Relaxed structures: NiPt3

In NiPt3, every Pt atom was replaced by Cu, Ag, Ir or Au. Each began in the structure of NiPt3, and the atoms and the lattice relaxed within its symmetry.

NiPt3 (Pm-3m), spin-polarized, relaxed in HSE12s (our DFT code) (doubtful):
{"group": "Pm-3m", "cell": {"a": 3.861}, "sites": [["Ni", "1a", 0, 0, 0], ["Pt", "3c", 0, 0.5, 0.5]]}

NiCu3 (Pm-3m), relaxed in LDA (VASP):
{"group": "Pm-3m", "cell": {"a": 3.496}, "sites": [["Cu", "3c", 0, 0.5, 0.5], ["Ni", "1a", 0, 0, 0]]}

NiCu3 (Pm-3m), relaxed in HSE12s (our DFT code):
{"group": "Pm-3m", "cell": {"a": 3.593}, "sites": [["Cu", "3c", 0, 0.5, 0.5], ["Ni", "1a", 0, 0, 0]]}

NiAg3 (Pm-3m), relaxed in r2SCAN (our DFT code):
{"group": "Pm-3m", "cell": {"a": 3.96}, "sites": [["Ag", "3c", 0, 0.5, 0.5], ["Ni", "1a", 0, 0, 0]]}

NiAg3 (Pm-3m), relaxed in LDA (VASP):
{"group": "Pm-3m", "cell": {"a": 3.875}, "sites": [["Ag", "3c", 0, 0.5, 0.5], ["Ni", "1a", 0, 0, 0]]}

NiAg3 (Pm-3m), relaxed in HSE06 (our DFT code):
{"group": "Pm-3m", "cell": {"a": 3.984}, "sites": [["Ag", "3c", 0, 0.5, 0.5], ["Ni", "1a", 0, 0, 0]]}

NiAg3 (Pm-3m), relaxed in HSE12s (our DFT code):
{"group": "Pm-3m", "cell": {"a": 3.99}, "sites": [["Ag", "3c", 0, 0.5, 0.5], ["Ni", "1a", 0, 0, 0]]}

NiIr3 (Pm-3m), spin-polarized, relaxed in r2SCAN (our DFT code):
{"group": "Pm-3m", "cell": {"a": 3.782}, "sites": [["Ir", "3c", 0, 0.5, 0.5], ["Ni", "1a", 0, 0, 0]]}

NiIr3 (Pm-3m), spin-polarized, relaxed in LDA (VASP):
{"group": "Pm-3m", "cell": {"a": 3.751}, "sites": [["Ir", "3c", 0, 0.5, 0.5], ["Ni", "1a", 0, 0, 0]]}

NiIr3 (Pm-3m), spin-polarized, relaxed in HSE06 (our DFT code) (doubtful):
{"group": "Pm-3m", "cell": {"a": 3.779}, "sites": [["Ir", "3c", 0, 0.5, 0.5], ["Ni", "1a", 0, 0, 0]]}

NiIr3 (Pm-3m), spin-polarized, relaxed in HSE12s (our DFT code) (doubtful):
{"group": "Pm-3m", "cell": {"a": 3.774}, "sites": [["Ir", "3c", 0, 0.5, 0.5], ["Ni", "1a", 0, 0, 0]]}

NiAu3 (Pm-3m), relaxed in LDA (VASP):
{"group": "Pm-3m", "cell": {"a": 3.921}, "sites": [["Au", "3c", 0, 0.5, 0.5], ["Ni", "1a", 0, 0, 0]]}

NiAu3 (Pm-3m), relaxed in HSE12s (our DFT code):
{"group": "Pm-3m", "cell": {"a": 3.985}, "sites": [["Au", "3c", 0, 0.5, 0.5], ["Ni", "1a", 0, 0, 0]]}

NiCu3 (Pm-3m), held on the lattice of NiPt3, spin-polarized, relaxed in r2SCAN (our DFT code):
{"group": "Pm-3m", "cell": {"a": 3.852}, "sites": [["Cu", "3c", 0, 0.5, 0.5], ["Ni", "1a", 0, 0, 0]]}

NiCu3 (Pm-3m), held on the lattice of NiPt3, spin-polarized, relaxed in PBEsol (our DFT code):
{"group": "Pm-3m", "cell": {"a": 3.825}, "sites": [["Cu", "3c", 0, 0.5, 0.5], ["Ni", "1a", 0, 0, 0]]}

NiCu3 (Pm-3m), held on the lattice of NiPt3, spin-polarized, relaxed in LDA (VASP):
{"group": "Pm-3m", "cell": {"a": 3.804}, "sites": [["Cu", "3c", 0, 0.5, 0.5], ["Ni", "1a", 0, 0, 0]]}

NiCu3 (Pm-3m), held on the lattice of NiPt3, spin-polarized, relaxed in HSE06 (our DFT code) (doubtful):
{"group": "Pm-3m", "cell": {"a": 3.861}, "sites": [["Cu", "3c", 0, 0.5, 0.5], ["Ni", "1a", 0, 0, 0]]}

NiCu3 (Pm-3m), held on the lattice of NiPt3, spin-polarized, relaxed in HSE12s (our DFT code) (doubtful):
{"group": "Pm-3m", "cell": {"a": 3.861}, "sites": [["Cu", "3c", 0, 0.5, 0.5], ["Ni", "1a", 0, 0, 0]]}
